Trigonal HfTiS3Se from first principles

HfTiS3Se was derived from HfSnS3Se (P3m1; itself made from SnS2 by substitution) by replacing Sn by Ti.

Method
The geometry is from PBE+D3(BJ) (VASP, 450 eV cutoff) under symmetry constraints.

Computing times, on virtual CPUs of a shared server
Method | k-points | One run
PBE+D3(BJ) (VASP) | 12×12×3 | 1.8 min on 1 CPU
One run is the wall time to compute the 6-atom cell from scratch, at fixed geometry with those k-points, plus any analysis of its bands, orbitals and charges, which differs between methods.

The formation energy's elemental references include the S8 molecule.

Properties
Property | PBE+D3(BJ)
Formation energy (eV/atom) | −1.429
Volume per atom (Å³) | 20.41

It has no band gap in PBE+D3(BJ).

Structure
{"space_group": "P3m1 (No. 156)", "abc_angstrom": [3.517, 3.517, 11.432], "angles": [90, 90, 120], "sites": [["S", "1c", 0.6667, 0.3333, 0.1173], ["S", "1c", 0.6667, 0.3333, 0.637], ["S", "1a", 0, 0, 0.8786], ["Se", "1a", 0, 0, 0.3606], ["Ti", "1b", 0.3333, 0.6667, 0.9978], ["Hf", "1b", 0.3333, 0.6667, 0.5087]]}

Hf has 3 S at 2.50 and 3 Se at 2.64 Å; Ti has 6 S at 2.45 Å.